Relaxed structures: Au2AgSn4

Hydrostatic pressure was applied to Au2AgSn4. The atoms and the lattice relaxed at each pressure.

Au2AgSn4 (R-3m), at 1.5 GPa, relaxed in r2SCAN (VASP):
{"group": "R-3m", "cell": {"a": 4.521, "c": 27.981}, "sites": [["Ag", "3a", 0, 0, 0], ["Au", "6c", 0, 0, 0.0992], ["Sn", "6c", 0, 0, 0.2025], ["Sn", "6c", 0, 0, 0.3809]]}

Au2AgSn4 (R-3m), at 1.5 GPa, relaxed in PBEsol (GPAW):
{"group": "R-3m", "cell": {"a": 4.489, "c": 27.728}, "sites": [["Ag", "3a", 0, 0, 0], ["Au", "6c", 0, 0, 0.099], ["Sn", "6c", 0, 0, 0.2025], ["Sn", "6c", 0, 0, 0.3798]]}

Au2AgSn4 (R-3m), at 3 GPa, relaxed in r2SCAN (VASP):
{"group": "R-3m", "cell": {"a": 4.495, "c": 27.821}, "sites": [["Ag", "3a", 0, 0, 0], ["Au", "6c", 0, 0, 0.0991], ["Sn", "6c", 0, 0, 0.2024], ["Sn", "6c", 0, 0, 0.3808]]}

Au2AgSn4 (R-3m), at 3 GPa, relaxed in PBEsol (GPAW):
{"group": "R-3m", "cell": {"a": 4.463, "c": 27.591}, "sites": [["Ag", "3a", 0, 0, 0], ["Au", "6c", 0, 0, 0.099], ["Sn", "6c", 0, 0, 0.2024], ["Sn", "6c", 0, 0, 0.3797]]}

Au2AgSn4 (R-3m), at 4.5 GPa, relaxed in r2SCAN (VASP):
{"group": "R-3m", "cell": {"a": 4.472, "c": 27.675}, "sites": [["Ag", "3a", 0, 0, 0], ["Au", "6c", 0, 0, 0.0991], ["Sn", "6c", 0, 0, 0.2023], ["Sn", "6c", 0, 0, 0.3807]]}

Au2AgSn4 (R-3m), at 4.5 GPa, relaxed in PBEsol (GPAW):
{"group": "R-3m", "cell": {"a": 4.44, "c": 27.469}, "sites": [["Ag", "3a", 0, 0, 0], ["Au", "6c", 0, 0, 0.0989], ["Sn", "6c", 0, 0, 0.2023], ["Sn", "6c", 0, 0, 0.3796]]}

Au2AgSn4 (R-3m), at 6 GPa, relaxed in r2SCAN (VASP):
{"group": "R-3m", "cell": {"a": 4.449, "c": 27.546}, "sites": [["Ag", "3a", 0, 0, 0], ["Au", "6c", 0, 0, 0.0991], ["Sn", "6c", 0, 0, 0.2022], ["Sn", "6c", 0, 0, 0.3806]]}

Au2AgSn4 (R-3m), at 6 GPa, relaxed in PBEsol (GPAW):
{"group": "R-3m", "cell": {"a": 4.418, "c": 27.352}, "sites": [["Ag", "3a", 0, 0, 0], ["Au", "6c", 0, 0, 0.0989], ["Sn", "6c", 0, 0, 0.2022], ["Sn", "6c", 0, 0, 0.3796]]}
